Relaxed structures: InGa3P3As

One point defect at a time was put into InGa3P3As: As vacancy; P-on-In antisite; H interstitial. The perfect cell has 32 atoms. Its lattice was held, and the atoms relaxed.

InGa3P3As (Amm2), relaxed in r2SCAN:
{"group": "Amm2", "cell": {"a": 3.969, "b": 7.951, "c": 11.256}, "sites": [["As", "2a", 0, 0, 0.3749], ["Ga", "2b", 0.5, 0, 0.5048], ["Ga", "4d", 0, 0.2449, 0.7478], ["In", "2b", 0.5, 0, 0.0003], ["P", "2a", 0, 0, 0.8643], ["P", "4e", 0.5, 0.2401, 0.63]]}

InGa3P3As (Amm2), relaxed in PBEsol:
{"group": "Amm2", "cell": {"a": 3.959, "b": 7.929, "c": 11.218}, "sites": [["As", "2a", 0, 0, 0.3749], ["Ga", "2b", 0.5, 0, 0.5049], ["Ga", "4d", 0, 0.2452, 0.7478], ["In", "2b", 0.5, 0, 0.0003], ["P", "2a", 0, 0, 0.8644], ["P", "4e", 0.5, 0.2403, 0.63]]}

InGa3P3As (Amm2), relaxed in r2SCAN+D4:
{"group": "Amm2", "cell": {"a": 3.953, "b": 7.921, "c": 11.213}, "sites": [["As", "2a", 0, 0, 0.3748], ["Ga", "2b", 0.5, 0, 0.5047], ["Ga", "4d", 0, 0.2451, 0.7478], ["In", "2b", 0.5, 0, 0.0004], ["P", "2a", 0, 0, 0.8643], ["P", "4e", 0.5, 0.2401, 0.63]]}

A neutral As vacancy in InGa3P3As (Amm2), 32-atom cell, spin-polarized, relaxed in r2SCAN:
{"group": "Imm2", "cell": {"a": 7.951, "b": 15.874, "c": 11.256}, "sites": [["As", "2b", 0, 0.5, 0.6194], ["As", "4d", 0, 0.2343, 0.6228], ["Ga", "4c", 0.2197, 0.5, 0.2656], ["Ga", "4c", 0.2486, 0.5, 0.7488], ["Ga", "4d", 0, 0.0937, 0.4927], ["Ga", "4d", 0, 0.3675, 0.4998], ["Ga", "8e", 0.2464, 0.2503, 0.2506], ["In", "4d", 0, 0.1242, 0.0011], ["In", "4d", 0, 0.3735, 0.9958], ["P", "2a", 0, 0, 0.137], ["P", "2b", 0, 0.5, 0.1312], ["P", "4d", 0, 0.2504, 0.1351], ["P", "8e", 0.2382, 0.3732, 0.3726], ["P", "8e", 0.2397, 0.1234, 0.3678]]}

A neutral As vacancy in InGa3P3As (Amm2), 32-atom cell, spin-polarized, relaxed in PBEsol:
{"group": "Imm2", "cell": {"a": 7.929, "b": 15.835, "c": 11.218}, "sites": [["As", "2b", 0, 0.5, 0.3806], ["As", "4d", 0, 0.2346, 0.3784], ["Ga", "4c", 0.2238, 0.5, 0.7365], ["Ga", "4c", 0.2486, 0.5, 0.2503], ["Ga", "4d", 0, 0.0932, 0.5036], ["Ga", "4d", 0, 0.3682, 0.5017], ["Ga", "8e", 0.2468, 0.2496, 0.7494], ["In", "4d", 0, 0.1241, 0.9988], ["In", "4d", 0, 0.3734, 0.0044], ["P", "2a", 0, 0, 0.8626], ["P", "2b", 0, 0.5, 0.8694], ["P", "4d", 0, 0.2503, 0.8649], ["P", "8e", 0.2386, 0.1232, 0.6309], ["P", "8e", 0.2394, 0.3733, 0.6285]]}

A neutral As vacancy in InGa3P3As (Amm2), 32-atom cell, spin-polarized, relaxed in r2SCAN+D4:
{"group": "Imm2", "cell": {"a": 7.921, "b": 15.813, "c": 11.213}, "sites": [["As", "2b", 0, 0.5, 0.3806], ["As", "4d", 0, 0.2343, 0.3772], ["Ga", "4c", 0.2214, 0.5, 0.7356], ["Ga", "4c", 0.2486, 0.5, 0.251], ["Ga", "4d", 0, 0.0933, 0.5058], ["Ga", "4d", 0, 0.3676, 0.5005], ["Ga", "8e", 0.2464, 0.2501, 0.7493], ["In", "4d", 0, 0.1242, 0.9991], ["In", "4d", 0, 0.3734, 0.0044], ["P", "2a", 0, 0, 0.863], ["P", "2b", 0, 0.5, 0.8691], ["P", "4d", 0, 0.2503, 0.8648], ["P", "8e", 0.2384, 0.3733, 0.6278], ["P", "8e", 0.2391, 0.1233, 0.6318]]}

A neutral P-on-In antisite in InGa3P3As (Amm2), 32-atom cell, relaxed in r2SCAN:
{"group": "Imm2", "cell": {"a": 7.951, "b": 15.874, "c": 11.256}, "sites": [["As", "4d", 0, 0.1251, 0.6249], ["As", "4d", 0, 0.3752, 0.6273], ["Ga", "2a", 0, 0, 0.496], ["Ga", "2b", 0, 0.5, 0.4973], ["Ga", "4d", 0, 0.2509, 0.496], ["Ga", "8e", 0.2432, 0.1241, 0.2537], ["Ga", "8e", 0.2452, 0.3769, 0.2513], ["In", "2a", 0, 0, 0.0021], ["In", "4d", 0, 0.2542, 0.9968], ["P", "2b", 0, 0.5, 0.0039], ["P", "4c", 0.2359, 0, 0.3728], ["P", "4c", 0.2401, 0.5, 0.3717], ["P", "4d", 0, 0.128, 0.1344], ["P", "4d", 0, 0.3854, 0.1298], ["P", "8e", 0.2376, 0.2506, 0.3683]]}

A neutral P-on-In antisite in InGa3P3As (Amm2), 32-atom cell, relaxed in PBEsol:
{"group": "Imm2", "cell": {"a": 7.929, "b": 15.835, "c": 11.218}, "sites": [["As", "4d", 0, 0.1254, 0.3749], ["As", "4d", 0, 0.3753, 0.3723], ["Ga", "2a", 0, 0, 0.5026], ["Ga", "2b", 0, 0.5, 0.5026], ["Ga", "4d", 0, 0.2511, 0.5039], ["Ga", "8e", 0.2439, 0.1242, 0.7455], ["Ga", "8e", 0.2445, 0.3771, 0.7494], ["In", "2a", 0, 0, 0.9983], ["In", "4d", 0, 0.2533, 0.0033], ["P", "2b", 0, 0.5, 0.9995], ["P", "4c", 0.2384, 0, 0.6251], ["P", "4c", 0.2398, 0.5, 0.6286], ["P", "4d", 0, 0.1274, 0.8647], ["P", "4d", 0, 0.3855, 0.8724], ["P", "8e", 0.2374, 0.251, 0.6318]]}

A neutral P-on-In antisite in InGa3P3As (Amm2), 32-atom cell, relaxed in r2SCAN+D4:
{"group": "Imm2", "cell": {"a": 7.921, "b": 15.813, "c": 11.213}, "sites": [["As", "4d", 0, 0.1247, 0.3724], ["As", "4d", 0, 0.3749, 0.3749], ["Ga", "2a", 0, 0, 0.5026], ["Ga", "2b", 0, 0.5, 0.5036], ["Ga", "4d", 0, 0.249, 0.5038], ["Ga", "8e", 0.2432, 0.376, 0.7462], ["Ga", "8e", 0.245, 0.123, 0.7488], ["In", "2b", 0, 0.5, 0.998], ["In", "4d", 0, 0.2458, 0.0034], ["P", "2a", 0, 0, 0.9966], ["P", "4c", 0.2358, 0.5, 0.6269], ["P", "4c", 0.24, 0, 0.6284], ["P", "4d", 0, 0.1144, 0.8706], ["P", "4d", 0, 0.372, 0.8656], ["P", "8e", 0.2374, 0.2494, 0.6318]]}

A neutral H interstitial in InGa3P3As (Amm2), 32-atom cell, relaxed in r2SCAN:
33
Lattice="0 -7.9512 0 7.9371 -3.9756 5.6278 -7.9371 3.9756 5.6278" pbc="T T T"
P 1.991 -2.066 1.427
P -1.97 -5.886 1.458
P 1.997 -5.883 1.457
P -1.911 -2.068 1.486
Ga 0.017 -5.93 2.781
Ga -3.828 -2.034 2.819
Ga 0.058 -2.032 2.779
P 4.024 -3.952 4.044
P -3.956 -3.986 4.096
P 0.028 -3.983 4.092
As 0.03 -7.957 4.208
As 4.024 -7.984 4.163
As -3.957 -0.002 4.211
Ga 2.053 -8.028 5.597
In -5.944 -3.962 5.619
In -1.96 -3.967 5.611
In 5.948 -3.994 5.65
In 2.047 -3.919 5.556
Ga 5.948 -7.934 5.706
Ga -5.94 -0.008 5.674
Ga -1.962 -0.02 5.656
P 2.435 -6.064 6.813
P -2.029 -6.05 7.026
P -1.981 -1.912 7.073
P 1.998 -1.915 7.092
H 1.184 -5.984 7.671
Ga -3.966 1.945 8.345
Ga 3.989 -9.904 8.41
Ga -3.958 -1.95 8.411
Ga -0.012 -1.939 8.392
Ga -0.323 -5.973 8.605
P -0.01 -0.021 9.742
As -0.016 -3.921 9.884

A neutral H interstitial in InGa3P3As (Amm2), 32-atom cell, relaxed in PBEsol:
33
Lattice="0 -7.9289 0 7.9173 -3.9645 5.6088 -7.9173 3.9645 5.6088" pbc="T T T"
P -1.963 -5.871 1.45
P 1.988 -2.059 1.421
P 1.993 -5.868 1.453
P -1.906 -2.06 1.478
Ga 0.017 -5.915 2.769
Ga -3.816 -2.025 2.813
Ga 0.059 -2.025 2.767
P 4.015 -3.94 4.032
P -3.946 -3.977 4.082
P 0.027 -3.97 4.075
As 4.015 -7.96 4.151
As 0.028 -7.936 4.19
As -3.947 0.001 4.197
In 2.039 -3.907 5.535
Ga 2.041 -8.013 5.576
In -1.955 -3.952 5.588
In 5.935 -3.982 5.63
In -5.925 -3.95 5.602
Ga -1.957 -0.025 5.634
Ga 5.931 -7.912 5.689
Ga -5.921 -0.009 5.658
P 2.427 -6.048 6.788
P -2.024 -6.033 6.993
P -1.98 -1.908 7.049
P 1.994 -1.914 7.068
H 1.19 -5.971 7.66
Ga -3.955 1.943 8.317
Ga 3.982 -9.879 8.377
Ga -3.95 -1.946 8.385
Ga -0.012 -1.935 8.357
Ga -0.345 -5.953 8.592
P -0.005 -0.024 9.71
As -0.012 -3.903 9.854

A neutral H interstitial in InGa3P3As (Amm2), 32-atom cell, relaxed in r2SCAN+D4:
33
Lattice="0 -7.9214 0 7.9066 -3.9607 5.6067 -7.9066 3.9607 5.6067" pbc="T T T"
P 1.983 -2.059 1.422
P -1.962 -5.864 1.452
P 1.989 -5.861 1.452
P -1.904 -2.059 1.482
Ga 0.016 -5.909 2.771
Ga -3.815 -2.026 2.811
Ga 0.059 -2.024 2.769
P 4.009 -3.937 4.028
As 4.009 -7.956 4.146
P -3.941 -3.972 4.082
P 0.028 -3.968 4.076
As 0.03 -7.928 4.192
As -3.942 -0.001 4.196
In 2.039 -3.905 5.537
Ga 2.044 -8.001 5.575
In -1.951 -3.952 5.59
In 5.926 -3.979 5.629
In -5.921 -3.946 5.599
Ga -1.954 -0.021 5.633
Ga 5.924 -7.904 5.685
Ga -5.917 -0.008 5.652
P 2.428 -6.044 6.786
P -2.02 -6.028 6.998
P -1.974 -1.905 7.047
P 1.99 -1.909 7.067
H 1.172 -5.958 7.636
Ga -3.95 1.938 8.312
Ga 3.973 -9.869 8.378
Ga -3.944 -1.944 8.381
Ga -0.012 -1.931 8.36
Ga -0.322 -5.948 8.572
P -0.008 -0.019 9.704
As -0.016 -3.904 9.847
